Crystal record: Ta2TiCN2 (Cm)

Ta2TiCN2 was modelled from Ta2NbCN2 (Pm; itself made from TaN by substitution) by rearranging the C and N atoms into a pattern of space group Cm, then replacing Nb by Ti.

How was it computed?
PBE: plane-wave DFT (Quantum ESPRESSO), gave the structure
SevenNet-l3i5: machine-learned potential, relaxed for itself

Computing times, on virtual CPUs of a shared server
Method | k-points | One run
PBE (Quantum ESPRESSO) | 7×7×7 | 4.4 min on 16 CPUs
SCAN (VASP) | 7×7×7 | not given
SevenNet-l3i5 | n/a | under 1 s on 1 CPU
One run is the wall time to compute the 12-atom cell from scratch, at fixed geometry with those k-points, plus any analysis of its bands, orbitals and charges, which differs between methods.

The density of states is a broadened average over interpolated bands, and can be 20% or more from the value at the Fermi level itself. The formation energy's elemental references include diamond-cubic C.

What does the calculation predict?
Method | Formation energy (eV/atom) | Volume per atom (Å³) | Bulk modulus (GPa) | Density of states within 0.4 eV of E_F (states/eV per atom)
PBE | −0.919 | 11.43 | n/a | 0.39
SevenNet-l3i5 | −0.897 | 11.47 | 228 | n/a

It has no band gap in PBE, and the states at the Fermi level are mainly Ta d and Ti d.

What is known of its stability?
At 0 K, SevenNet-l3i5 finds no imaginary vibration in a supercell of 24 atoms.

Where are the atoms?
{"space_group": "Cm (No. 8)", "abc_angstrom": [10.36, 5.828, 5.278], "angles": [90, 120.62, 90], "sites": [["C", "2a", 0.2012, 0, 0.9966], ["N", "2a", 0.6938, 0, 0.9933], ["C", "2a", 0.7998, 0, 0.5929], ["N", "2a", 0.3054, 0, 0.6056], ["N", "2a", 0, 0, 0.3864], ["N", "2a", 0.4984, 0, 0.3987], ["Ti", "4b", 0.3332, 0.2499, 0.3309], ["Ta", "2a", 0.0002, 0, 0.0006], ["Ta", "2a", 0.5, 0, 0.0086], ["Ta", "4b", 0.1665, 0.2497, 0.6641]]}